Relaxed structures: NbSe2

Biaxial strain was applied to a sheet of NbSe2 in its plane. Positive strain is tensile. Only the atoms relaxed in the strained cells.

A sheet of NbSe2, +0.5% biaxial strain in its plane, relaxed in PBE (Quantum ESPRESSO):
3
Lattice="3.4901 0 0 -1.7451 3.0225 0 0 0 16.3515" pbc="T T F"
Se 1.745 1.008 6.503
Nb 0 0 8.176
Se 1.745 1.008 9.849

A sheet of NbSe2, +1% biaxial strain in its plane, relaxed in PBE (Quantum ESPRESSO):
3
Lattice="3.5075 0 0 -1.7537 3.0376 0 0 0 16.3515" pbc="T T F"
Se 1.754 1.013 6.508
Nb 0 0 8.176
Se 1.754 1.013 9.843

A sheet of NbSe2, +2% biaxial strain in its plane, relaxed in PBE (Quantum ESPRESSO):
3
Lattice="3.5422 0 0 -1.7711 3.0676 0 0 0 16.3515" pbc="T T F"
Se 1.771 1.023 6.519
Nb 0 0 8.176
Se 1.771 1.023 9.832
